Crystal record: CdRhH6 (R-3)

This crystal was modelled from CdRhF6 (R-3) by replacing F by H.

Method
We optimised the atoms and lattice with plane-wave r2SCAN in VASP, keeping the symmetry. For comparison we relaxed it with PBEsol (Quantum ESPRESSO) and the machine-learned potential SevenNet-0.

Computing times, on virtual CPUs of a shared Intel Xeon server
Method | k-points | One run
r2SCAN (VASP) | 8×8×8 | not given
PBEsol (Quantum ESPRESSO) | 8×8×8 | 42 s on 4 CPUs
MS0 (VASP) | 8×8×8 | not given
HSE06 (VASP) | 8×8×8 | not given
SevenNet-0 | n/a | under 1 s on 1 CPU
One run is the wall time to compute the 8-atom cell from scratch, at fixed geometry with those k-points, plus any analysis of its bands, orbitals and charges, which differs between methods. HSE06 (VASP) takes its exact exchange from every second k-point along each axis.

The cell's proportions changed by 33% as it relaxed. A machine-learned potential finds that this structure, once disturbed, distorts and gains at least 233 meV per atom. The density of states is a broadened average over interpolated bands, and can be 20% or more from the value at the Fermi level itself.

Properties
Method | Formation energy (eV/atom) | Volume per atom (Å³) | Density of states at E_F (states/eV per atom)
r2SCAN | 0.275 | 8.47 | 0.12
PBEsol | 0.217 | 8.03 | 0.10
SevenNet-0 | 0.094 | 8.58 | n/a

It has no band gap in r2SCAN, and the states at the Fermi level are mainly Rh d and H s. It has none in HSE06 either.

Stability
At 0 K, SevenNet-0 finds it unstable, with imaginary vibration at the zone centre (down to 69i cm⁻¹). In r2SCAN it is unstable against its elements.

Structure
The crystal is trigonal (R-3). Its primitive cell in extended XYZ format, in Å:
8
Lattice="2.3971 1.384 3.4062 -2.3971 1.384 3.4062 0 -2.7679 3.4062" pbc="T T T"
H 1.487 0.117 5.801
H -1.487 -0.117 4.417
H -0.642 -1.346 5.801
H 0.642 1.346 4.417
H -0.845 1.229 5.801
H 0.845 -1.229 4.417
Rh 0 0 5.109
Cd 0 0 0